Relaxed structures: Ta4Cr3

A uniaxial stress strained Ta4Cr3 along [0001]. Positive strain is tensile. The atoms and the rest of the lattice relaxed, so that the only stress is the imposed one.

Ta4Cr3 (P6/mmm), relaxed in BEEF-vdW (VASP):
{"group": "P6/mmm", "cell": {"a": 4.897, "c": 5.26}, "sites": [["Cr", "3g", 0, 0.5, 0.5], ["Ta", "2c", "1/3", "2/3", 0], ["Ta", "2e", 0, 0, 0.2482]]}

Ta4Cr3 (P6/mmm), relaxed in HISS+SOC (our DFT code):
{"group": "P6/mmm", "cell": {"a": 4.801, "c": 5.317}, "sites": [["Cr", "3g", 0, 0.5, 0.5], ["Ta", "2c", "1/3", "2/3", 0], ["Ta", "2e", 0, 0, 0.2474]]}

Ta4Cr3 (P6/mmm), +1.2% uniaxial strain along [0001], relaxed in r2SCAN (our DFT code):
{"group": "P6/mmm", "cell": {"a": 4.852, "c": 5.3}, "sites": [["Cr", "3g", 0, 0.5, 0.5], ["Ta", "2c", "1/3", "2/3", 0], ["Ta", "2e", 0, 0, 0.2481]]}

Ta4Cr3 (P6/mmm), +1.2% uniaxial strain along [0001], relaxed in PBEsol (our DFT code):
{"group": "P6/mmm", "cell": {"a": 4.828, "c": 5.257}, "sites": [["Cr", "3g", 0, 0.5, 0.5], ["Ta", "2c", "1/3", "2/3", 0], ["Ta", "2e", 0, 0, 0.2482]]}

Ta4Cr3 (P6/mmm), +1.2% uniaxial strain along [0001], relaxed in BEEF-vdW (VASP):
{"group": "P6/mmm", "cell": {"a": 4.883, "c": 5.324}, "sites": [["Cr", "3g", 0, 0.5, 0.5], ["Ta", "2c", "1/3", "2/3", 0], ["Ta", "2e", 0, 0, 0.2482]]}

Ta4Cr3 (P6/mmm), +1.2% uniaxial strain along [0001], relaxed in HSE06 (our DFT code):
{"group": "P6/mmm", "cell": {"a": 4.82, "c": 5.335}, "sites": [["Cr", "3g", 0, 0.5, 0.5], ["Ta", "2c", "1/3", "2/3", 0], ["Ta", "2e", 0, 0, 0.2486]]}

Ta4Cr3 (P6/mmm), +1.2% uniaxial strain along [0001], relaxed in HISS+SOC (our DFT code):
{"group": "P6/mmm", "cell": {"a": 4.789, "c": 5.381}, "sites": [["Cr", "3g", 0, 0.5, 0.5], ["Ta", "2c", "1/3", "2/3", 0], ["Ta", "2e", 0, 0, 0.2476]]}

Ta4Cr3 (P6/mmm), +2.4% uniaxial strain along [0001], relaxed in r2SCAN (our DFT code):
{"group": "P6/mmm", "cell": {"a": 4.839, "c": 5.363}, "sites": [["Cr", "3g", 0, 0.5, 0.5], ["Ta", "2c", "1/3", "2/3", 0], ["Ta", "2e", 0, 0, 0.2483]]}

Ta4Cr3 (P6/mmm), +2.4% uniaxial strain along [0001], relaxed in PBEsol (our DFT code):
{"group": "P6/mmm", "cell": {"a": 4.814, "c": 5.319}, "sites": [["Cr", "3g", 0, 0.5, 0.5], ["Ta", "2c", "1/3", "2/3", 0], ["Ta", "2e", 0, 0, 0.2483]]}

Ta4Cr3 (P6/mmm), +2.4% uniaxial strain along [0001], relaxed in BEEF-vdW (VASP):
{"group": "P6/mmm", "cell": {"a": 4.871, "c": 5.387}, "sites": [["Cr", "3g", 0, 0.5, 0.5], ["Ta", "2c", "1/3", "2/3", 0], ["Ta", "2e", 0, 0, 0.2483]]}

Ta4Cr3 (P6/mmm), +2.4% uniaxial strain along [0001], relaxed in HSE06 (our DFT code):
{"group": "P6/mmm", "cell": {"a": 4.807, "c": 5.398}, "sites": [["Cr", "3g", 0, 0.5, 0.5], ["Ta", "2c", "1/3", "2/3", 0], ["Ta", "2e", 0, 0, 0.2488]]}

Ta4Cr3 (P6/mmm), +2.4% uniaxial strain along [0001], relaxed in HISS+SOC (our DFT code):
{"group": "P6/mmm", "cell": {"a": 4.778, "c": 5.445}, "sites": [["Cr", "3g", 0, 0.5, 0.5], ["Ta", "2c", "1/3", "2/3", 0], ["Ta", "2e", 0, 0, 0.2481]]}

Ta4Cr3 (P6/mmm), +3.6% uniaxial strain along [0001], relaxed in r2SCAN (our DFT code):
{"group": "P6/mmm", "cell": {"a": 4.826, "c": 5.426}, "sites": [["Cr", "3g", 0, 0.5, 0.5], ["Ta", "2c", "1/3", "2/3", 0], ["Ta", "2e", 0, 0, 0.2484]]}

Ta4Cr3 (P6/mmm), +3.6% uniaxial strain along [0001], relaxed in PBEsol (our DFT code):
{"group": "P6/mmm", "cell": {"a": 4.802, "c": 5.381}, "sites": [["Cr", "3g", 0, 0.5, 0.5], ["Ta", "2c", "1/3", "2/3", 0], ["Ta", "2e", 0, 0, 0.2485]]}

Ta4Cr3 (P6/mmm), +3.6% uniaxial strain along [0001], relaxed in BEEF-vdW (VASP):
{"group": "P6/mmm", "cell": {"a": 4.858, "c": 5.45}, "sites": [["Cr", "3g", 0, 0.5, 0.5], ["Ta", "2c", "1/3", "2/3", 0], ["Ta", "2e", 0, 0, 0.2485]]}

Ta4Cr3 (P6/mmm), +3.6% uniaxial strain along [0001], relaxed in HSE06 (our DFT code):
{"group": "P6/mmm", "cell": {"a": 4.794, "c": 5.461}, "sites": [["Cr", "3g", 0, 0.5, 0.5], ["Ta", "2c", "1/3", "2/3", 0], ["Ta", "2e", 0, 0, 0.2491]]}

Ta4Cr3 (P6/mmm), +3.6% uniaxial strain along [0001], relaxed in HISS+SOC (our DFT code):
{"group": "P6/mmm", "cell": {"a": 4.767, "c": 5.509}, "sites": [["Cr", "3g", 0, 0.5, 0.5], ["Ta", "2c", "1/3", "2/3", 0], ["Ta", "2e", 0, 0, 0.2486]]}

Ta4Cr3 (P6/mmm), +3.6% uniaxial strain along [0001], other dimensions held, relaxed in r2SCAN (our DFT code):
{"group": "P6/mmm", "cell": {"a": 4.865, "c": 5.426}, "sites": [["Cr", "3g", 0, 0.5, 0.5], ["Ta", "2c", "1/3", "2/3", 0], ["Ta", "2e", 0, 0, 0.2487]]}

Ta4Cr3 (P6/mmm), +3.6% uniaxial strain along [0001], other dimensions held, relaxed in PBEsol (our DFT code):
{"group": "P6/mmm", "cell": {"a": 4.842, "c": 5.381}, "sites": [["Cr", "3g", 0, 0.5, 0.5], ["Ta", "2c", "1/3", "2/3", 0], ["Ta", "2e", 0, 0, 0.2487]]}

Ta4Cr3 (P6/mmm), +3.6% uniaxial strain along [0001], other dimensions held, relaxed in BEEF-vdW (VASP):
{"group": "P6/mmm", "cell": {"a": 4.897, "c": 5.45}, "sites": [["Cr", "3g", 0, 0.5, 0.5], ["Ta", "2c", "1/3", "2/3", 0], ["Ta", "2e", 0, 0, 0.2487]]}

Ta4Cr3 (P6/mmm), +3.6% uniaxial strain along [0001], other dimensions held, relaxed in HSE06 (our DFT code):
{"group": "P6/mmm", "cell": {"a": 4.834, "c": 5.461}, "sites": [["Cr", "3g", 0, 0.5, 0.5], ["Ta", "2c", "1/3", "2/3", 0], ["Ta", "2e", 0, 0, 0.2492]]}

Ta4Cr3 (P6/mmm), +3.6% uniaxial strain along [0001], other dimensions held, relaxed in HISS+SOC (our DFT code):
{"group": "P6/mmm", "cell": {"a": 4.801, "c": 5.509}, "sites": [["Cr", "3g", 0, 0.5, 0.5], ["Ta", "2c", "1/3", "2/3", 0], ["Ta", "2e", 0, 0, 0.2485]]}
